Relaxed structures: V4CN3

A uniaxial stress strained V4CN3 along [001]. Positive strain is tensile. The atoms and the rest of the lattice relaxed, so that the only stress is the imposed one.

V4CN3 (Pm-3m), -1.2% uniaxial strain along [001], relaxed in r2SCAN (VASP):
{"group": "P4/mmm", "cell": {"a": 4.124, "c": 4.066}, "sites": [["C", "1a", 0, 0, 0], ["N", "1c", 0.5, 0.5, 0], ["N", "2e", 0, 0.5, 0.5], ["V", "1b", 0, 0, 0.5], ["V", "1d", 0.5, 0.5, 0.5], ["V", "2f", 0, 0.5, 0]]}

V4CN3 (Pm-3m), -1.2% uniaxial strain along [001], relaxed in PBEsol (VASP):
{"group": "P4/mmm", "cell": {"a": 4.093, "c": 4.037}, "sites": [["C", "1a", 0, 0, 0], ["N", "1c", 0.5, 0.5, 0], ["N", "2e", 0, 0.5, 0.5], ["V", "1b", 0, 0, 0.5], ["V", "1d", 0.5, 0.5, 0.5], ["V", "2f", 0, 0.5, 0]]}

V4CN3 (Pm-3m), -2.4% uniaxial strain along [001], relaxed in r2SCAN (VASP):
{"group": "P4/mmm", "cell": {"a": 4.134, "c": 4.017}, "sites": [["C", "1a", 0, 0, 0], ["N", "1c", 0.5, 0.5, 0], ["N", "2e", 0, 0.5, 0.5], ["V", "1b", 0, 0, 0.5], ["V", "1d", 0.5, 0.5, 0.5], ["V", "2f", 0, 0.5, 0]]}

V4CN3 (Pm-3m), -2.4% uniaxial strain along [001], relaxed in PBEsol (VASP):
{"group": "P4/mmm", "cell": {"a": 4.102, "c": 3.988}, "sites": [["C", "1a", 0, 0, 0], ["N", "1c", 0.5, 0.5, 0], ["N", "2e", 0, 0.5, 0.5], ["V", "1b", 0, 0, 0.5], ["V", "1d", 0.5, 0.5, 0.5], ["V", "2f", 0, 0.5, 0]]}

V4CN3 (Pm-3m), -3.6% uniaxial strain along [001], relaxed in r2SCAN (VASP):
{"group": "P4/mmm", "cell": {"a": 4.146, "c": 3.967}, "sites": [["C", "1a", 0, 0, 0], ["N", "1c", 0.5, 0.5, 0], ["N", "2e", 0, 0.5, 0.5], ["V", "1b", 0, 0, 0.5], ["V", "1d", 0.5, 0.5, 0.5], ["V", "2f", 0, 0.5, 0]]}

V4CN3 (Pm-3m), -3.6% uniaxial strain along [001], relaxed in PBEsol (VASP):
{"group": "P4/mmm", "cell": {"a": 4.114, "c": 3.939}, "sites": [["C", "1a", 0, 0, 0], ["N", "1c", 0.5, 0.5, 0], ["N", "2e", 0, 0.5, 0.5], ["V", "1b", 0, 0, 0.5], ["V", "1d", 0.5, 0.5, 0.5], ["V", "2f", 0, 0.5, 0]]}

V4CN3 (Pm-3m), -3.6% uniaxial strain along [001], other dimensions held, relaxed in r2SCAN (VASP):
{"group": "P4/mmm", "cell": {"a": 4.115, "c": 3.967}, "sites": [["C", "1a", 0, 0, 0], ["N", "1c", 0.5, 0.5, 0], ["N", "2e", 0, 0.5, 0.5], ["V", "1b", 0, 0, 0.5], ["V", "1d", 0.5, 0.5, 0.5], ["V", "2f", 0, 0.5, 0]]}

V4CN3 (Pm-3m), -3.6% uniaxial strain along [001], other dimensions held, relaxed in PBEsol (VASP):
{"group": "P4/mmm", "cell": {"a": 4.086, "c": 3.939}, "sites": [["C", "1a", 0, 0, 0], ["N", "1c", 0.5, 0.5, 0], ["N", "2e", 0, 0.5, 0.5], ["V", "1b", 0, 0, 0.5], ["V", "1d", 0.5, 0.5, 0.5], ["V", "2f", 0, 0.5, 0]]}
